Relaxed structures: SnPtO4

Films of SnPtO4 with (010) faces were cut to different thicknesses. Each has the bulk's composition, and bare surfaces. Indices refer to the conventional cell of the ordered crystal (Cmmm). On the tetragonal axes of the simpler crystal in which Sn and Pt aren't told apart, (010) is of the type {110}. The in-plane lattice was held at the bulk's, and all atoms relaxed.

SnPtO4 (Cmmm), relaxed in r2SCAN+D3(BJ)-ATM:
{"group": "Cmmm", "cell": {"a": 6.529, "b": 6.585, "c": 3.195}, "sites": [["O", "4g", 0.1953, 0.5, 0], ["O", "4j", 0, 0.1863, 0.5], ["Pt", "2a", 0, 0, 0], ["Sn", "2c", 0, 0.5, 0.5]]}

The (010) surface of SnPtO4 (Cmmm), 6.6 Å film, relaxed in r2SCAN:
12
Lattice="3.1982 0 0 0 6.5397 0 0 0 18.7297" pbc="T T F"
O 1.599 3.27 6.379
O 0 1.257 7.561
Pt 0 3.27 7.572
O 0 5.283 7.561
Sn 1.599 0 7.873
O 1.599 3.27 8.869
O 1.599 0 9.86
Sn 1.599 3.27 10.857
Pt 0 0 11.157
O 0 2.013 11.168
O 0 4.527 11.168
O 1.599 0 12.351

The (010) surface of SnPtO4 (Cmmm), 6.6 Å film, relaxed in PBEsol:
12
Lattice="3.205 0 0 0 6.5262 0 0 0 18.7297" pbc="T T F"
O 1.603 3.263 6.395
O 0 1.265 7.567
Pt 0 3.263 7.58
O 0 5.261 7.567
Sn 1.603 0 7.875
O 1.603 3.263 8.846
O 1.603 0 9.883
Sn 1.603 3.263 10.855
Pt 0 0 11.15
O 0 1.998 11.163
O 0 4.528 11.163
O 1.603 0 12.335

The (010) surface of SnPtO4 (Cmmm), 6.6 Å film, relaxed in r2SCAN+D3(BJ)-ATM:
12
Lattice="3.1946 0 0 0 6.529 0 0 0 18.7297" pbc="T T F"
O 1.597 3.265 6.38
O 0 1.255 7.563
Pt 0 3.265 7.575
O 0 5.274 7.563
Sn 1.597 0 7.874
O 1.597 3.265 8.871
O 1.597 0 9.858
Sn 1.597 3.265 10.856
Pt 0 0 11.155
O 0 2.01 11.166
O 0 4.519 11.166
O 1.597 0 12.349

The (010) surface of SnPtO4 (Cmmm), 9.9 Å film, relaxed in r2SCAN:
18
Lattice="3.1982 0 0 0 6.5397 0 0 0 22.0262" pbc="T T F"
O 1.599 3.27 6.461
O 0 1.263 7.595
O 0 5.276 7.595
Pt 0 3.27 7.657
Sn 1.599 0 7.782
O 1.599 3.27 8.943
O 1.599 0 9.797
Pt 0 0 11.013
O 0 1.984 11.013
Sn 1.599 3.27 11.013
O 0 4.555 11.013
O 1.599 0 12.229
O 1.599 3.27 13.083
Sn 1.599 0 14.244
O 0 1.263 14.431
Pt 0 3.27 14.369
O 0 5.276 14.431
O 1.599 3.27 15.565

The (010) surface of SnPtO4 (Cmmm), 9.9 Å film, relaxed in PBEsol:
18
Lattice="3.205 0 0 0 6.5262 0 0 0 22.0262" pbc="T T F"
O 1.603 3.263 6.476
O 0 1.273 7.599
O 0 5.253 7.599
Pt 0 3.263 7.662
Sn 1.603 0 7.781
O 1.603 3.263 8.921
O 1.603 0 9.81
Pt 0 0 11.013
O 0 1.979 11.013
Sn 1.603 3.263 11.013
O 0 4.547 11.013
O 1.603 0 12.217
O 1.603 3.263 13.105
Sn 1.603 0 14.245
O 0 1.273 14.427
Pt 0 3.263 14.365
O 0 5.253 14.427
O 1.603 3.263 15.55

The (010) surface of SnPtO4 (Cmmm), 9.9 Å film, relaxed in r2SCAN+D3(BJ)-ATM:
18
Lattice="3.1946 0 0 0 6.529 0 0 0 22.0262" pbc="T T F"
O 1.597 3.265 6.466
O 0 1.261 7.601
O 0 5.268 7.601
Pt 0 3.265 7.662
Sn 1.597 0 7.786
O 1.597 3.265 8.947
O 1.597 0 9.799
Pt 0 0 11.013
O 0 1.981 11.013
Sn 1.597 3.265 11.013
O 0 4.548 11.013
O 1.597 0 12.227
O 1.597 3.265 13.079
Sn 1.597 0 14.24
O 0 1.261 14.426
Pt 0 3.265 14.364
O 0 5.268 14.426
O 1.597 3.265 15.561

The (010) surface of SnPtO4 (Cmmm), 13.2 Å film, relaxed in r2SCAN:
24
Lattice="3.1982 0 0 0 6.5397 0 0 0 25.3227" pbc="T T F"
O 1.599 3.27 6.425
O 0 1.261 7.58
Pt 0 3.27 7.62
O 0 5.279 7.58
Sn 1.599 0 7.815
O 1.599 3.27 8.903
O 1.599 0 9.827
Sn 1.599 3.27 10.946
O 0 1.99 11.023
O 0 4.55 11.023
Pt 0 0 11.061
O 1.599 0 12.281
O 1.599 3.27 13.042
O 0 1.28 14.3
Pt 0 3.27 14.262
O 0 5.26 14.3
Sn 1.599 0 14.377
O 1.599 3.27 15.495
O 1.599 0 16.42
Sn 1.599 3.27 17.508
Pt 0 0 17.703
O 0 2.009 17.742
O 0 4.531 17.742
O 1.599 0 18.897

The (010) surface of SnPtO4 (Cmmm), 13.2 Å film, relaxed in PBEsol:
24
Lattice="3.205 0 0 0 6.5262 0 0 0 25.3227" pbc="T T F"
O 1.603 3.263 6.443
O 0 1.27 7.584
Pt 0 3.263 7.628
O 0 5.257 7.584
Sn 1.603 0 7.817
O 1.603 3.263 8.884
O 1.603 0 9.843
O 0 1.982 11.018
Sn 1.603 3.263 10.951
O 0 4.544 11.018
Pt 0 0 11.06
O 1.603 0 12.271
O 1.603 3.263 13.051
O 0 1.281 14.305
Pt 0 3.263 14.263
O 0 5.245 14.305
Sn 1.603 0 14.372
O 1.603 3.263 15.479
O 1.603 0 16.439
Sn 1.603 3.263 17.505
Pt 0 0 17.695
O 0 1.993 17.739
O 0 4.533 17.739
O 1.603 0 18.879

The (010) surface of SnPtO4 (Cmmm), 13.2 Å film, relaxed in r2SCAN+D3(BJ)-ATM:
24
Lattice="3.1946 0 0 0 6.529 0 0 0 25.3227" pbc="T T F"
O 1.597 3.265 6.433
O 0 1.259 7.589
Pt 0 3.265 7.628
O 0 5.27 7.589
Sn 1.597 0 7.823
O 1.597 3.265 8.91
O 1.597 0 9.832
Sn 1.597 3.265 10.95
O 0 1.987 11.026
O 0 4.542 11.026
Pt 0 0 11.064
O 1.597 0 12.282
O 1.597 3.265 13.04
O 0 1.278 14.297
Pt 0 3.265 14.259
O 0 5.251 14.297
Sn 1.597 0 14.373
O 1.597 3.265 15.491
O 1.597 0 16.413
Sn 1.597 3.265 17.5
Pt 0 0 17.694
O 0 2.006 17.733
O 0 4.523 17.733
O 1.597 0 18.89
